Relaxed structures: Ir

In pure Ir, one Ir atom in 36 was replaced by Ni, Pt or Au. All runs used one cell of 36 atoms, in which the atoms and the lattice relaxed.

Ni substituting for Ir in Ir (P63/mmc), 1 in 36, relaxed in PBEsol (VASP):
{"group": "P-6m2", "cell": {"a": 8.149, "c": 8.799}, "sites": [["Ir", "1b", 0, 0, 0.5], ["Ir", "1c", "1/3", "2/3", 0], ["Ir", "1d", "1/3", "2/3", 0.5], ["Ir", "1e", "2/3", "1/3", 0], ["Ir", "1f", "2/3", "1/3", 0.5], ["Ir", "6l", 0.0005, 0.3323, 0], ["Ir", "6m", 0.0002, 0.3331, 0.5], ["Ir", "6n", 0.22, 0.11, 0.2485], ["Ir", "6n", 0.2216, 0.4432, 0.2491], ["Ir", "6n", 0.5557, 0.1114, 0.2496], ["Ni", "1a", 0, 0, 0]]}

Pt substituting for Ir in Ir (P63/mmc), 1 in 36, relaxed in PBEsol (VASP):
{"group": "P-6m2", "cell": {"a": 8.163, "c": 8.84}, "sites": [["Ir", "1b", 0, 0, 0.5], ["Ir", "1c", "1/3", "2/3", 0], ["Ir", "1d", "1/3", "2/3", 0.5], ["Ir", "1e", "2/3", "1/3", 0], ["Ir", "1f", "2/3", "1/3", 0.5], ["Ir", "6l", 0.3356, 0.0002, 0], ["Ir", "6m", 0.0007, 0.334, 0.5], ["Ir", "6n", 0.2219, 0.4437, 0.2494], ["Ir", "6n", 0.2232, 0.1116, 0.2522], ["Ir", "6n", 0.5557, 0.1113, 0.2503], ["Pt", "1a", 0, 0, 0]]}

Au substituting for Ir in Ir (P63/mmc), 1 in 36, relaxed in PBEsol (VASP):
{"group": "P-6m2", "cell": {"a": 8.17, "c": 8.855}, "sites": [["Au", "1a", 0, 0, 0], ["Ir", "1b", 0, 0, 0.5], ["Ir", "1c", "1/3", "2/3", 0], ["Ir", "1d", "1/3", "2/3", 0.5], ["Ir", "1e", "2/3", "1/3", 0], ["Ir", "1f", "2/3", "1/3", 0.5], ["Ir", "6l", 0.0001, 0.3375, 0], ["Ir", "6m", 0.0015, 0.3349, 0.5], ["Ir", "6n", 0.2216, 0.4432, 0.2489], ["Ir", "6n", 0.225, 0.1125, 0.2543], ["Ir", "6n", 0.5557, 0.1115, 0.2505]]}
